Relaxed structures: VB2

In VB2, every B atom was replaced by C, Al or Ga. Each began in the structure of VB2, and the atoms and the lattice relaxed within its symmetry.

VAl2 (P6/mmm), relaxed in PBEsol:
{"group": "P6/mmm", "cell": {"a": 4.34, "c": 2.649}, "sites": [["Al", "2d", "1/3", "2/3", 0.5], ["V", "1a", 0, 0, 0]]}
